Relaxed structures: TiW

The crystal structure of TiW was changed from P4/mmm to Cmmm, CsCl type or CuPt type. The composition was held, and the atoms and the lattice relaxed within each structure's symmetry.

TiW (P4/mmm), spin-polarized, unstable to distortion according to a learned potential, relaxed in PBE (VASP):
{"group": "P4/mmm", "cell": {"a": 2.679, "c": 4.606}, "sites": [["Ti", "1d", 0.5, 0.5, 0.5], ["W", "1a", 0, 0, 0]]}

TiW (Cmmm), relaxed in PBE (VASP):
{"group": "Cmmm", "cell": {"a": 3.172, "b": 4.548, "c": 4.485}, "sites": [["Ti", "2a", 0, 0, 0], ["W", "2c", 0, 0.5, 0.5]]}

TiW (Pm-3m), relaxed in PBE (VASP):
{"group": "Pm-3m", "cell": {"a": 3.178}, "sites": [["Ti", "1a", 0, 0, 0], ["W", "1b", 0.5, 0.5, 0.5]]}

TiW (R-3m), unstable to distortion according to a learned potential, relaxed in PBE (VASP):
{"group": "R-3m", "cell": {"a": 2.854, "c": 14.136}, "sites": [["Ti", "3a", 0, 0, 0], ["W", "3b", 0, 0, 0.5]]}
